Relaxed structures: WMo3N4

In WMo3N4, one W atom in 4 was replaced by Ti, V or Nb. All runs used one cell of 32 atoms, in which the atoms and the lattice relaxed.

Ti substituting for W in WMo3N4 (P-3m1), 1 in 4, relaxed in r2SCAN (VASP):
{"group": "P-3m1", "cell": {"a": 5.695, "c": 11.42}, "sites": [["Mo", "1a", 0, 0, 0], ["Mo", "2c", 0, 0, 0.2511], ["Mo", "3e", 0, 0.5, 0], ["Mo", "6i", 0.0019, 0.501, 0.2495], ["N", "2d", "1/3", "2/3", 0.6282], ["N", "2d", "1/3", "2/3", 0.8698], ["N", "6i", 0.1664, 0.3328, 0.372], ["N", "6i", 0.1667, 0.3334, 0.1299], ["Ti", "1b", 0, 0, 0.5], ["W", "3f", 0, 0.5, 0.5]]}

Ti substituting for W in WMo3N4 (P-3m1), 1 in 4, relaxed in PBEsol (VASP):
{"group": "P-3m1", "cell": {"a": 5.664, "c": 11.324}, "sites": [["Mo", "1a", 0, 0, 0], ["Mo", "2c", 0, 0, 0.2511], ["Mo", "3e", 0, 0.5, 0], ["Mo", "6i", 0.0017, 0.5009, 0.2493], ["N", "2d", "1/3", "2/3", 0.6278], ["N", "2d", "1/3", "2/3", 0.8709], ["N", "6i", 0.1664, 0.3327, 0.3724], ["N", "6i", 0.1666, 0.3333, 0.1289], ["Ti", "1b", 0, 0, 0.5], ["W", "3f", 0, 0.5, 0.5]]}

V substituting for W in WMo3N4 (P-3m1), 1 in 4, relaxed in r2SCAN (VASP):
{"group": "P-3m1", "cell": {"a": 5.686, "c": 11.4}, "sites": [["Mo", "1a", 0, 0, 0], ["Mo", "2c", 0, 0, 0.2523], ["Mo", "3e", 0, 0.5, 0], ["Mo", "6i", 0.0014, 0.5007, 0.25], ["N", "2d", "1/3", "2/3", 0.6283], ["N", "2d", "1/3", "2/3", 0.8699], ["N", "6i", 0.1657, 0.3314, 0.3735], ["N", "6i", 0.1665, 0.333, 0.1304], ["V", "1b", 0, 0, 0.5], ["W", "3f", 0, 0.5, 0.5]]}

V substituting for W in WMo3N4 (P-3m1), 1 in 4, relaxed in PBEsol (VASP):
{"group": "P-3m1", "cell": {"a": 5.655, "c": 11.305}, "sites": [["Mo", "1a", 0, 0, 0], ["Mo", "2c", 0, 0, 0.252], ["Mo", "3e", 0, 0.5, 0], ["Mo", "6i", 0.0014, 0.5007, 0.2498], ["N", "2d", "1/3", "2/3", 0.6279], ["N", "2d", "1/3", "2/3", 0.871], ["N", "6i", 0.1655, 0.3309, 0.374], ["N", "6i", 0.1665, 0.333, 0.1293], ["V", "1b", 0, 0, 0.5], ["W", "3f", 0, 0.5, 0.5]]}

Nb substituting for W in WMo3N4 (P-3m1), 1 in 4, relaxed in r2SCAN (VASP):
{"group": "P-3m1", "cell": {"a": 5.702, "c": 11.473}, "sites": [["Mo", "1a", 0, 0, 0], ["Mo", "2c", 0, 0, 0.2486], ["Mo", "3e", 0, 0.5, 0], ["Mo", "6i", 0.0004, 0.5002, 0.2484], ["N", "2d", "1/3", "2/3", 0.6294], ["N", "2d", "1/3", "2/3", 0.8705], ["N", "6i", 0.1668, 0.3336, 0.1292], ["N", "6i", 0.1678, 0.3357, 0.369], ["Nb", "1b", 0, 0, 0.5], ["W", "3f", 0, 0.5, 0.5]]}

Nb substituting for W in WMo3N4 (P-3m1), 1 in 4, relaxed in PBEsol (VASP):
{"group": "P-3m1", "cell": {"a": 5.673, "c": 11.37}, "sites": [["Mo", "1a", 0, 0, 0], ["Mo", "2c", 0, 0, 0.2486], ["Mo", "3e", 0, 0.5, 0], ["Mo", "6i", 0.0004, 0.5002, 0.2483], ["N", "2d", "1/3", "2/3", 0.6287], ["N", "2d", "1/3", "2/3", 0.8715], ["N", "6i", 0.1667, 0.3334, 0.1282], ["N", "6i", 0.1679, 0.3358, 0.3698], ["Nb", "1b", 0, 0, 0.5], ["W", "3f", 0, 0.5, 0.5]]}
